Relaxed structures: Sc2InAl2N5

Films of Sc2InAl2N5 with (010) faces were cut to different thicknesses. Each has the bulk's composition, and bare surfaces. Indices refer to the conventional cell of the ordered crystal (Imm2). The in-plane lattice was held at the bulk's, and all atoms relaxed.

The (010) surface of Sc2InAl2N5 (Imm2), 4.4 Å film, relaxed in HSE06:
20
Lattice="15.3418 0 0 0 3.0561 0 0 0 15.2068" pbc="T T F"
N 0.06 0 6.368
Sc 1.651 1.528 6.389
In 13.754 1.528 6.354
N 3.23 0 6.489
N 12.064 0 6.511
N 6.041 0 6.559
Sc 7.642 1.528 6.644
N 9.275 0 6.676
Al 4.632 1.528 6.703
Al 10.688 1.528 6.741
Al 3.017 0 8.466
Al 12.303 0 8.503
N 1.604 1.528 8.531
Sc 15.313 0 8.563
N 13.711 1.528 8.648
N 4.393 1.528 8.695
N 10.901 1.528 8.718
Sc 9.322 0 8.818
N 7.731 1.528 8.839
In 6.083 0 8.853

The (010) surface of Sc2InAl2N5 (Imm2), 4.4 Å film, relaxed in PBEsol:
20
Lattice="15.3383 0 0 0 3.059 0 0 0 15.2068" pbc="T T F"
In 13.756 1.53 6.345
N 0.074 0 6.375
Sc 1.658 1.53 6.39
N 3.229 0 6.487
N 12.052 0 6.507
N 6.04 0 6.559
N 9.266 0 6.683
Al 4.635 1.53 6.7
Sc 7.636 1.53 6.656
Al 10.677 1.53 6.736
Al 3.008 0 8.471
Al 12.304 0 8.507
N 1.597 1.53 8.523
Sc 15.305 0 8.551
N 13.709 1.53 8.648
N 4.382 1.53 8.7
N 10.898 1.53 8.72
Sc 9.327 0 8.817
N 7.743 1.53 8.832
In 6.087 0 8.862

The (010) surface of Sc2InAl2N5 (Imm2), 4.4 Å film, relaxed in r2SCAN:
20
Lattice="15.3865 0 0 0 3.0617 0 0 0 15.2068" pbc="T T F"
In 13.792 1.531 6.335
N 0.062 0 6.365
Sc 1.661 1.531 6.382
N 3.245 0 6.492
N 12.092 0 6.513
N 6.054 0 6.565
Sc 7.66 1.531 6.647
N 9.306 0 6.682
Al 4.649 1.531 6.701
Al 10.717 1.531 6.738
Al 3.024 0 8.469
Al 12.343 0 8.506
N 1.613 1.531 8.525
Sc 15.354 0 8.56
N 13.747 1.531 8.642
N 4.399 1.531 8.694
N 10.939 1.531 8.715
Sc 9.355 0 8.825
N 7.755 1.531 8.842
In 6.099 0 8.872

The (010) surface of Sc2InAl2N5 (Imm2), 6.6 Å film, relaxed in HSE06:
30
Lattice="15.3418 0 0 0 3.0561 0 0 0 17.4137" pbc="T T F"
In 13.762 1.528 6.431
N 0.068 0 6.453
N 6.019 0 6.474
N 9.282 0 6.518
Sc 1.64 1.528 6.536
Sc 7.675 1.528 6.488
N 3.204 0 6.621
N 12.081 0 6.602
Al 4.584 1.528 6.717
Al 10.726 1.528 6.701
Al 3.069 0 8.707
In 6.142 0 8.707
Sc 9.277 0 8.707
Al 12.259 0 8.707
Sc 15.283 0 8.707
N 1.594 1.528 8.707
N 4.448 1.528 8.707
N 7.771 1.528 8.707
N 10.845 1.528 8.707
N 13.687 1.528 8.707
Al 4.584 1.528 10.696
Al 10.726 1.528 10.713
N 3.204 0 10.793
N 12.081 0 10.812
N 6.019 0 10.94
N 9.282 0 10.896
Sc 1.64 1.528 10.877
Sc 7.675 1.528 10.926
N 0.068 0 10.961
In 13.762 1.528 10.983

The (010) surface of Sc2InAl2N5 (Imm2), 6.6 Å film, relaxed in PBEsol:
30
Lattice="15.3383 0 0 0 3.059 0 0 0 17.4137" pbc="T T F"
In 13.767 1.53 6.423
N 0.081 0 6.46
N 6.018 0 6.469
N 9.272 0 6.522
Sc 1.642 1.53 6.544
Sc 7.671 1.53 6.5
N 3.2 0 6.62
N 12.071 0 6.602
Al 4.584 1.53 6.712
Al 10.715 1.53 6.695
Al 3.061 0 8.707
In 6.145 0 8.707
Sc 9.282 0 8.707
Al 12.26 0 8.707
Sc 15.272 0 8.707
N 1.589 1.53 8.707
N 4.441 1.53 8.707
N 7.783 1.53 8.707
N 10.843 1.53 8.707
N 13.685 1.53 8.707
Al 4.584 1.53 10.701
Al 10.715 1.53 10.719
N 3.2 0 10.794
N 12.071 0 10.812
N 6.018 0 10.945
N 9.272 0 10.891
Sc 1.642 1.53 10.869
Sc 7.671 1.53 10.913
N 0.081 0 10.954
In 13.767 1.53 10.991

The (010) surface of Sc2InAl2N5 (Imm2), 6.6 Å film, relaxed in r2SCAN:
30
Lattice="15.3865 0 0 0 3.0617 0 0 0 17.4137" pbc="T T F"
In 13.802 1.531 6.417
N 0.069 0 6.45
N 6.031 0 6.469
N 9.312 0 6.515
Sc 1.647 1.531 6.531
Sc 7.696 1.531 6.48
N 3.217 0 6.622
N 12.109 0 6.603
Al 4.597 1.531 6.712
Al 10.757 1.531 6.696
Al 3.078 0 8.707
In 6.162 0 8.707
Sc 9.304 0 8.707
Al 12.297 0 8.707
Sc 15.323 0 8.707
N 1.605 1.531 8.707
N 4.46 1.531 8.707
N 7.794 1.531 8.707
N 10.88 1.531 8.707
N 13.723 1.531 8.707
Al 4.597 1.531 10.702
Al 10.757 1.531 10.717
N 3.217 0 10.792
N 12.109 0 10.81
N 6.031 0 10.945
N 9.312 0 10.898
Sc 1.647 1.531 10.883
Sc 7.696 1.531 10.934
N 0.069 0 10.963
In 13.802 1.531 10.996

The (010) surface of Sc2InAl2N5 (Imm2), 8.8 Å film, relaxed in HSE06:
40
Lattice="15.3418 0 0 0 3.0561 0 0 0 19.6205" pbc="T T F"
N 0.063 0 6.416
In 13.741 1.528 6.41
N 6.018 0 6.506
Sc 1.658 1.528 6.487
Sc 7.69 1.528 6.542
N 3.22 0 6.607
N 9.283 0 6.572
N 12.065 0 6.614
Al 4.602 1.528 6.727
Al 10.707 1.528 6.739
Sc 15.31 0 8.631
N 1.6 1.528 8.635
Al 3.088 0 8.682
In 6.12 0 8.733
Al 12.231 0 8.71
N 7.768 1.528 8.73
N 13.685 1.528 8.677
Sc 9.288 0 8.781
N 4.43 1.528 8.762
N 10.85 1.528 8.762
Sc 1.617 1.528 10.84
N 0.097 0 10.891
N 3.179 0 10.859
N 6.014 0 10.944
N 12.1 0 10.858
Al 4.56 1.528 10.911
Al 10.759 1.528 10.939
In 13.791 1.528 10.888
N 9.271 0 10.985
Sc 7.639 1.528 10.989
Al 3.036 0 12.881
Al 12.273 0 12.894
N 1.613 1.528 13.049
N 4.394 1.528 13.006
N 10.891 1.528 13.013
Sc 0.019 0 13.078
Sc 9.329 0 13.133
N 13.689 1.528 13.115
In 6.07 0 13.21
N 7.734 1.528 13.205

The (010) surface of Sc2InAl2N5 (Imm2), 8.8 Å film, relaxed in PBEsol:
40
Lattice="15.3383 0 0 0 3.059 0 0 0 19.6205" pbc="T T F"
N 0.078 0 6.424
In 13.745 1.53 6.406
N 6.016 0 6.502
Sc 1.661 1.53 6.495
N 3.216 0 6.614
N 9.272 0 6.579
N 12.053 0 6.62
Sc 7.689 1.53 6.553
Al 4.602 1.53 6.728
Al 10.695 1.53 6.74
Sc 15.303 0 8.631
N 1.593 1.53 8.636
Al 3.078 0 8.69
In 6.128 0 8.731
Al 12.232 0 8.717
N 7.78 1.53 8.729
N 13.683 1.53 8.675
Sc 9.287 0 8.785
N 4.426 1.53 8.771
N 10.844 1.53 8.767
N 12.095 0 10.849
Sc 1.618 1.53 10.835
N 0.111 0 10.892
N 3.175 0 10.854
N 6.014 0 10.945
Al 4.563 1.53 10.904
Al 10.748 1.53 10.931
In 13.797 1.53 10.89
N 9.263 0 10.984
Sc 7.634 1.53 10.989
Al 3.026 0 12.88
Al 12.272 0 12.893
N 1.603 1.53 13.042
N 4.384 1.53 13
N 10.885 1.53 13.007
Sc 0.02 0 13.067
Sc 9.33 0 13.126
N 13.685 1.53 13.118
In 6.076 0 13.215
N 7.747 1.53 13.197

The (010) surface of Sc2InAl2N5 (Imm2), 8.8 Å film, relaxed in r2SCAN:
40
Lattice="15.3865 0 0 0 3.0617 0 0 0 19.6205" pbc="T T F"
N 0.065 0 6.409
In 13.779 1.531 6.393
N 6.03 0 6.501
Sc 1.668 1.531 6.476
Sc 7.712 1.531 6.533
N 3.234 0 6.606
N 9.313 0 6.568
N 12.092 0 6.613
Al 4.617 1.531 6.72
Al 10.736 1.531 6.732
Sc 15.354 0 8.623
N 1.61 1.531 8.631
Al 3.097 0 8.681
In 6.141 0 8.733
Al 12.266 0 8.708
N 7.791 1.531 8.727
N 13.721 1.531 8.671
Sc 9.314 0 8.78
N 4.44 1.531 8.761
N 10.884 1.531 8.758
Sc 1.621 1.531 10.841
N 0.098 0 10.894
N 3.191 0 10.862
N 6.027 0 10.95
N 12.134 0 10.86
Al 4.573 1.531 10.912
Al 10.791 1.531 10.94
In 13.834 1.531 10.887
N 9.303 0 10.99
Sc 7.66 1.531 10.998
Al 3.043 0 12.888
Al 12.31 0 12.901
N 4.399 1.531 13.008
N 10.927 1.531 13.015
Sc 0.018 0 13.088
Sc 9.361 0 13.144
N 1.62 1.531 13.053
N 13.723 1.531 13.119
In 6.086 0 13.228
N 7.758 1.531 13.212
